Relaxed structures: LiNbO3

In LiNbO3, one Nb atom in 6 was replaced by Hf or Re. All runs used one cell of 30 atoms, in which the atoms and the lattice relaxed.

LiNbO3 (Pm), relaxed in r2SCAN (VASP):
{"group": "Pm", "cell": {"a": 3.898, "b": 3.899, "c": 4.119, "beta": 90.08}, "sites": [["Li", "1a", 0.999, 0, 0.0301], ["Nb", "1b", 0.5001, 0.5, 0.2964], ["O", "1a", 0.5, 0, 0.207], ["O", "1b", 0.0001, 0.5, 0.2068], ["O", "1b", 0.5007, 0.5, 0.7289]]}

LiNbO3 (Pm), relaxed in PBEsol (VASP):
{"group": "Pm", "cell": {"a": 3.897, "b": 3.897, "c": 4.075, "beta": 90.0}, "sites": [["Li", "1a", 0.9999, 0, 0.026], ["Nb", "1b", 0.4999, 0.5, 0.2931], ["O", "1a", 0.5001, 0, 0.2088], ["O", "1b", 0, 0.5, 0.2087], ["O", "1b", 0.5001, 0.5, 0.7327]]}

Hf substituting for Nb in LiNbO3 (Pm), 1 in 6, spin-polarized, relaxed in r2SCAN (VASP):
30
Lattice="3.9329 3.934 -4.1143 3.9329 -3.934 -4.1143 -3.9018 0 -8.1984" pbc="T T T"
Li 3.917 -0.041 -16.221
O 1.831 -1.967 -13.469
O 1.859 1.967 -13.427
Li -0.016 0.041 -12.107
Li 4.023 0.037 -12.112
O 2.017 0.06 -11.533
O 5.947 -0.001 -11.42
O -0.009 1.967 -11.35
O -0.022 -1.967 -11.31
Hf 1.998 -1.967 -11.347
Nb 1.99 1.967 -11.117
O 1.972 -1.967 -9.274
O 2.014 1.967 -9.328
Li 3.903 0.028 -8.114
Li 0.09 -0.037 -7.997
O 3.92 -1.967 -7.553
O 3.942 1.967 -7.474
O 0.068 -1.967 -7.366
O -1.916 -0.06 -7.419
O 5.858 -0.007 -7.372
O 2.014 0.001 -7.306
O 0.089 1.967 -7.341
Nb 2.01 -1.967 -6.991
Nb 2.02 1.967 -7
O 2.106 -1.967 -5.208
O 2.098 1.967 -5.208
Li -0.03 -0.028 -4
O 1.925 0.007 -3.257
Nb 1.936 1.967 -2.965
Nb 1.939 -1.967 -2.889

Hf substituting for Nb in LiNbO3 (Pm), 1 in 6, spin-polarized, relaxed in PBEsol (VASP):
30
Lattice="3.9416 3.9378 -4.0383 3.9416 -3.9378 -4.0383 -3.9324 0 -8.068" pbc="T T T"
Li 3.937 -0.012 -16.008
O 1.98 -1.969 -13.202
O 1.976 1.969 -13.203
Li -0.005 0.012 -11.97
Li 3.962 0.018 -11.955
O -0.048 -1.969 -11.292
O 1.977 0.05 -11.303
O -0.004 1.969 -11.251
O 5.946 -0.006 -11.23
Hf 1.976 -1.969 -10.99
Nb 1.971 1.969 -10.957
O 1.982 1.969 -9.142
O 1.952 -1.969 -9.041
Li 0.02 -0.018 -7.917
Li 3.94 0.007 -7.937
O -1.964 -0.05 -7.265
O 3.944 1.969 -7.262
O 0.01 -1.969 -7.186
O 3.953 -1.969 -7.22
O 2.004 0.006 -7.191
O 5.889 -0.006 -7.236
O 0.064 1.969 -7.235
Nb 1.98 -1.969 -6.964
Nb 1.977 1.969 -6.922
O 1.969 -1.969 -5.126
O 1.996 1.969 -5.106
Li -0.002 -0.007 -3.898
O 1.948 0.006 -3.198
Nb 1.968 -1.969 -2.91
Nb 1.973 1.969 -2.901

Re substituting for Nb in LiNbO3 (Pm), 1 in 6, relaxed in r2SCAN (VASP):
30
Lattice="3.9032 3.9075 -4.0685 3.9032 -3.9075 -4.0685 -3.9041 0 -8.138" pbc="T T T"
Li 3.883 -0.029 -16.069
O 1.959 1.954 -13.291
O 1.918 -1.954 -13.241
Li -0.02 0.029 -12.001
Li 3.915 -0.001 -12.03
O -0.008 -1.954 -11.352
O 1.951 0.006 -11.385
O 5.875 0.02 -11.398
O -0.036 1.954 -11.334
Re 1.952 -1.954 -11.133
Nb 1.963 1.954 -11.05
O 1.976 -1.954 -9.416
O 1.987 1.954 -9.261
Li 0.011 0.001 -7.962
Li 3.912 0.009 -7.957
O 0.043 -1.954 -7.342
O 3.893 -1.954 -7.318
O -1.952 -0.006 -7.317
O 1.972 -0.02 -7.329
O 5.83 -0.016 -7.271
O 0.005 1.954 -7.339
O 3.903 1.954 -7.27
Nb 1.939 1.954 -6.967
Nb 1.951 -1.954 -6.908
O 1.918 1.954 -5.175
O 1.95 -1.954 -5.134
Li 0.009 -0.009 -3.889
O 1.927 0.016 -3.202
Nb 1.964 -1.954 -2.871
Nb 1.942 1.954 -2.87

Re substituting for Nb in LiNbO3 (Pm), 1 in 6, relaxed in PBEsol (VASP):
30
Lattice="3.9053 3.9088 -4.0226 3.9053 -3.9088 -4.0226 -3.9041 0 -8.0442" pbc="T T T"
Li 3.885 -0.022 -15.895
O 1.922 -1.954 -13.084
O 1.965 1.954 -13.126
Li -0.02 0.022 -11.873
Li 3.926 0.017 -11.889
O 5.878 0.018 -11.268
O 0 -1.954 -11.206
O 1.955 -0.001 -11.237
O -0.033 1.954 -11.205
Re 1.953 -1.954 -11.032
Nb 1.961 1.954 -10.938
O 1.966 -1.954 -9.291
O 1.969 1.954 -9.137
Li 0.02 -0.017 -7.866
Li 3.908 0.016 -7.875
O 0.041 -1.954 -7.236
O 3.897 -1.954 -7.246
O -1.95 0.001 -7.214
O 1.972 -0.018 -7.245
O 5.834 -0.014 -7.186
O -0.002 1.954 -7.225
O 3.906 1.954 -7.187
Nb 1.957 -1.954 -6.855
Nb 1.94 1.954 -6.908
O 1.973 -1.954 -5.072
O 1.931 1.954 -5.101
Li 0.003 -0.016 -3.852
O 1.929 0.014 -3.164
Nb 1.964 -1.954 -2.858
Nb 1.945 1.954 -2.878
